Relaxed structures: Fe4Pt2Pd2Ni

The outermost plane of Pd on both faces of a (100) film of Fe4Pt2Pd2Ni was replaced by Mn, Co or Ag. The film has 18 atoms in its cell. They relaxed, at the in-plane lattice that an earlier step gave it.

A (100) film of Fe4Pt2Pd2Ni, about 11 Å thick (on the ordered crystal's own axes), spin-polarized, relaxed in PBEsol:
18
Lattice="3.6309 0 0 0 6.0111 0 0 0 23.117" pbc="T T F"
Fe 1.815 2.913 6.802
Pd 0 4.69 7.111
Pt 1.815 0.604 7.664
Fe 0 2.439 8.338
Ni 1.815 4.201 8.88
Fe 0 5.981 9.373
Pt 1.815 1.755 10.073
Pd 0 3.722 10.623
Fe 1.815 5.457 11.247
Fe 0 1.228 11.87
Pd 1.815 2.963 12.494
Pt 0 4.93 13.044
Fe 1.815 0.704 13.744
Ni 0 2.484 14.237
Fe 1.815 4.247 14.779
Pt 0 0.07 15.453
Pd 1.815 1.996 16.006
Fe 0 3.772 16.314

A (100) film of Fe4Pt2Pd2Ni, about 11 Å thick (on the ordered crystal's own axes), with Mn for the outermost Pd, spin-polarized, relaxed in PBEsol:
18
Lattice="3.6309 0 0 0 6.0111 0 0 0 22.5121" pbc="T T F"
Fe 1.815 2.82 6.526
Mn 0 4.776 6.804
Pt 1.815 0.493 7.376
Fe 0 2.446 8.008
Ni 1.815 4.178 8.553
Fe 0 6.005 9.156
Pt 1.815 1.776 9.764
Pd 0 3.72 10.309
Fe 1.815 5.457 10.974
Fe 0 1.228 11.539
Pd 1.815 2.965 12.203
Pt 0 4.909 12.748
Fe 1.815 0.681 13.357
Ni 0 2.507 13.959
Fe 1.815 4.24 14.504
Pt 0 0.181 15.136
Mn 1.815 1.909 15.708
Fe 0 3.865 15.986

A (100) film of Fe4Pt2Pd2Ni, about 11 Å thick (on the ordered crystal's own axes), with Co for the outermost Pd, spin-polarized, relaxed in PBEsol:
18
Lattice="3.6309 0 0 0 6.0111 0 0 0 22.5121" pbc="T T F"
Fe 1.815 3.096 6.542
Co 0 4.667 7.038
Pt 1.815 0.546 7.331
Fe 0 2.507 8.019
Ni 1.815 4.249 8.641
Fe 0 5.994 9.088
Pt 1.815 1.765 9.732
Pd 0 3.729 10.341
Fe 1.815 5.469 10.985
Fe 0 1.216 11.527
Pd 1.815 2.956 12.171
Pt 0 4.92 12.78
Fe 1.815 0.691 13.425
Ni 0 2.437 13.872
Fe 1.815 4.178 14.493
Pt 0 0.128 15.181
Co 1.815 2.018 15.474
Fe 0 3.589 15.97

A (100) film of Fe4Pt2Pd2Ni, about 11 Å thick (on the ordered crystal's own axes), with Ag for the outermost Pd, spin-polarized, relaxed in PBEsol:
18
Lattice="3.6309 0 0 0 6.0111 0 0 0 22.5121" pbc="T T F"
Fe 1.815 2.845 6.504
Ag 0 4.748 6.629
Pt 1.815 0.587 7.394
Fe 0 2.438 8.02
Ni 1.815 4.188 8.545
Fe 0 5.976 9.103
Pt 1.815 1.76 9.785
Pd 0 3.72 10.307
Fe 1.815 5.461 10.935
Fe 0 1.224 11.578
Pd 1.815 2.965 12.205
Pt 0 4.925 12.728
Fe 1.815 0.709 13.409
Ni 0 2.497 13.967
Fe 1.815 4.248 14.492
Pt 0 0.087 15.118
Ag 1.815 1.938 15.883
Fe 0 3.841 16.008
